Relaxed structures: KCeSiS4

The amount of N in KCeSiS4 was varied, by putting it in place of one S atom (site 2 of 3) in cells of 28 and 14 atoms. In each cell the atoms and the lattice relaxed.

KCeSiS4 (P21/m), spin-polarized, relaxed in PBEsol (our DFT code):
{"group": "P2_1/m", "cell": {"a": 6.42, "b": 6.463, "c": 8.693, "beta": 107.47}, "sites": [["Ce", "2e", 0.271, 0.25, 0.9504], ["K", "2e", 0.2264, 0.25, 0.4332], ["S", "2e", 0.0852, 0.75, 0.3363], ["S", "2e", 0.1055, 0.75, 0.9361], ["S", "4f", 0.4953, 0.5054, 0.7736], ["Si", "2e", 0.2872, 0.75, 0.186]]}

KCeSiS4 (P21/m), spin-polarized, relaxed in r2SCAN (VASP):
{"group": "P2_1/m", "cell": {"a": 6.573, "b": 6.584, "c": 8.678, "beta": 107.15}, "sites": [["Ce", "2e", 0.2651, 0.25, 0.9471], ["K", "2e", 0.2274, 0.25, 0.4345], ["S", "2e", 0.0902, 0.75, 0.3373], ["S", "2e", 0.1033, 0.75, 0.9367], ["S", "4f", 0.4962, 0.0011, 0.2244], ["Si", "2e", 0.2856, 0.75, 0.1847]]}

KCeSiS4 (P21/m), spin-polarized, relaxed in HISS (our DFT code):
{"group": "P2_1/m", "cell": {"a": 6.601, "b": 6.567, "c": 8.727, "beta": 106.54}, "sites": [["Ce", "2e", 0.2644, 0.25, 0.9466], ["K", "2e", 0.2276, 0.25, 0.4349], ["S", "2e", 0.0882, 0.75, 0.3329], ["S", "2e", 0.1036, 0.75, 0.938], ["S", "4f", 0.4909, 0.0002, 0.2197], ["Si", "2e", 0.2827, 0.75, 0.1816]]}

N substituting for S (site 2 of 3) in KCeSiS4 (P21/m), 6.25% N, spin-polarized, relaxed in PBEsol (our DFT code):
28
Lattice="-6.3313 6.4614 -0.0001 -6.3313 -6.4614 -0.0001 3.7925 0 8.2032" pbc="T T T"
Ce -8.178 -1.655 0.372
Ce -1.847 -1.576 0.372
S -7.062 1.615 0.527
S -7.289 -4.846 0.593
Si -4.984 -1.623 1.52
Si -4.984 4.853 1.52
S -3.698 -3.28 1.804
S -10.03 0.049 1.804
S -3.718 0.038 1.872
S -3.718 3.193 1.872
S -6.681 -1.633 2.755
S -0.35 -1.598 2.755
K -5.997 -4.846 3.501
K -6.518 1.615 3.701
K -2.866 -1.563 4.636
K -2.866 4.793 4.636
S -2.155 1.615 5.442
N -2.152 -4.846 5.991
S -5.047 -3.213 6.255
S -5.145 -0.029 6.329
S 1.285 -0.018 6.256
S -5.145 3.26 6.329
Si -3.706 -4.846 6.636
Si -3.852 1.615 6.685
S -1.692 -1.612 7.646
Ce -7.187 1.615 7.612
S -1.692 4.843 7.646
Ce -0.58 1.615 7.776

N substituting for S (site 2 of 3) in KCeSiS4 (P21/m), 6.25% N, spin-polarized, relaxed in r2SCAN (VASP):
28
Lattice="-6.4675 6.5823 -0.0372 -6.4675 -6.5823 -0.0372 3.9222 0 8.2424" pbc="T T T"
Ce -8.337 -1.665 0.345
Ce -1.869 -1.626 0.383
S -7.251 1.646 0.458
S -7.373 -4.937 0.588
Si -5.099 -1.647 1.478
Si -5.099 4.938 1.478
S -10.303 0.025 1.73
S -3.835 -3.316 1.767
S -3.835 0.009 1.832
S -3.835 3.282 1.832
S -6.784 -1.647 2.726
S -0.316 -1.645 2.763
K -6.089 -4.937 3.508
K -6.488 1.646 3.622
K -2.902 -1.579 4.612
K -2.902 4.87 4.612
S -2.228 1.646 5.412
N -2.164 -4.937 6.054
S -5.043 -3.305 6.269
S -5.208 0.001 6.311
S 1.425 0.014 6.307
S -5.208 3.29 6.311
Si -3.727 -4.937 6.694
Si -3.918 1.646 6.66
Ce -7.305 1.646 7.572
S -1.704 -1.627 7.654
S -1.704 4.919 7.654
Ce -0.608 1.646 7.757

N substituting for S (site 2 of 3) in KCeSiS4 (P21/m), 12.5% N, spin-polarized, relaxed in PBEsol (our DFT code):
14
Lattice="6.27 0 0.0254 0 6.441 0 -2.4815 0 8.1201" pbc="T T T"
Ce 4.43 4.831 0.355
S 5.433 1.61 0.628
Si 1.33 4.831 1.494
S 2.588 0.059 1.796
S 2.588 3.162 1.796
S -0.37 4.831 2.72
K -0.049 1.61 3.629
K 3.454 4.831 4.584
N 4.213 1.61 5.955
S 1.311 3.23 6.203
S 1.311 6.432 6.203
Si 2.656 1.61 6.614
Ce -0.74 1.61 7.512
S -1.636 4.831 7.53

N substituting for S (site 2 of 3) in KCeSiS4 (P21/m), 12.5% N, spin-polarized, relaxed in r2SCAN (VASP):
14
Lattice="6.366 0 0.0416 0 6.571 0 -2.4986 0 8.1441" pbc="T T T"
Ce 4.503 4.928 0.38
S 5.532 1.643 0.641
Si 1.341 4.928 1.494
S 2.581 0.035 1.799
S 2.581 3.25 1.799
S -0.344 4.928 2.735
K 0.039 1.643 3.617
K 3.516 4.928 4.596
N 4.273 1.643 6.022
S 1.376 0.026 6.233
S 1.376 3.26 6.233
Si 2.706 1.643 6.667
Ce -0.756 1.643 7.523
S -1.652 4.928 7.561
